Relaxed structures: InGaS3

In InGaS3, every In atom was replaced by Al or Sc. Each began in the structure of InGaS3, and the atoms and the lattice relaxed within its symmetry.

InGaS3 (R3c), relaxed in PBE (GPAW):
{"group": "R3c", "cell": {"a": 6.444, "c": 17.297}, "sites": [["Ga", "6a", 0, 0, 0.3546], ["In", "6a", 0, 0, 0.1421], ["S", "18b", 0.0466, 0.3568, 0.9178]]}

AlGaS3 (R3c), relaxed in PBE (GPAW):
{"group": "R3c", "cell": {"a": 6.151, "c": 16.651}, "sites": [["Al", "6a", 0, 0, 0.1514], ["Ga", "6a", 0, 0, 0.3542], ["S", "18b", 0.0096, 0.308, 0.2481]]}

ScGaS3 (R3c), relaxed in PBE (GPAW):
{"group": "R3c", "cell": {"a": 6.395, "c": 17.197}, "sites": [["Ga", "6a", 0, 0, 0.1442], ["S", "18b", 0.0119, 0.3103, 0.7519], ["Sc", "6a", 0, 0, 0.35]]}

ScGaS3 (R3c), held on the lattice of InGaS3, relaxed in PBE (GPAW):
{"group": "R3c", "cell": {"a": 6.444, "c": 17.297}, "sites": [["Ga", "6a", 0, 0, 0.1423], ["S", "18b", 0.0114, 0.31, 0.7526], ["Sc", "6a", 0, 0, 0.3498]]}
